Computed properties of Hf5ZrSi2O16 (I-4m2)

Hf5ZrSi2O16 was derived from Zr3TiO8 (P-42m; itself made from ZrO2 by substitution) by replacing Ti by Si, then replacing 83.3% of the Zr by Hf in an ordered pattern.

We optimised the atoms and lattice with plane-wave r2SCAN in VASP, keeping the symmetry. We then ran the hybrid HSE06@PBE (GPAW) on the result. For comparison we relaxed it with PBEsol (VASP) and the machine-learned potential MACE-MPA-0+D3(BJ).

Computing times, on virtual CPUs of a shared server
Method | k-points | One run
r2SCAN (VASP) | 4×4×4 | not given
PBEsol (VASP) | 4×4×4 | not given
LAK (VASP) | 4×4×4 | not given
HSE06@PBE (GPAW) | 2×2×2 | 2.9 min on 6 CPUs
MACE-MPA-0+D3(BJ) | n/a | 1.1 s on 1 CPU
One run is the wall time to compute the 24-atom cell from scratch, at fixed geometry with those k-points, plus any analysis of its bands, orbitals and charges, which differs between methods.

The crystal is tetragonal, I-4m2 (No. 119), with a = 7.049 Å, c = 9.989 Å. Its sites are O 8i (0.302, 0, 0.097), 8i (0, 0.305, 0.403), 8i (0.193, 0, 0.348), 8i (0, 0.194, 0.154); Si 4e (0, 0, 0.250); Hf 8g (0.250, 0.250, 0), 2c (0, 1/2, 1/4); Zr 2d (1/2, 0, 1/4). Hf has 8 O at 2.05 to 2.38 Å; Zr has 8 O at 2.07 to 2.37 Å; Si has 4 O at 1.67 Å.

Property | r2SCAN | HSE06@PBE | PBEsol | MACE-MPA-0+D3(BJ)
Band gap (eV) | 4.49 | 6.03 | 3.99 | n/a
Formation energy (eV/atom) | −3.647 | n/a | −3.438 | −3.550
Volume per atom (Å³) | 10.34 | n/a | 10.27 | 10.50
Bulk modulus (GPa) | n/a | n/a | n/a | 244
Harmonic-mean electron mass (m_e) | 2.373 | n/a | 1.984 | n/a

In r2SCAN the gap is nearly direct in this ordered cell; the valence edge is mainly O p; the conduction edge is mainly Zr d and Hf d.

At 0 K, MACE-MPA-0+D3(BJ) finds no imaginary vibration at the zone centre.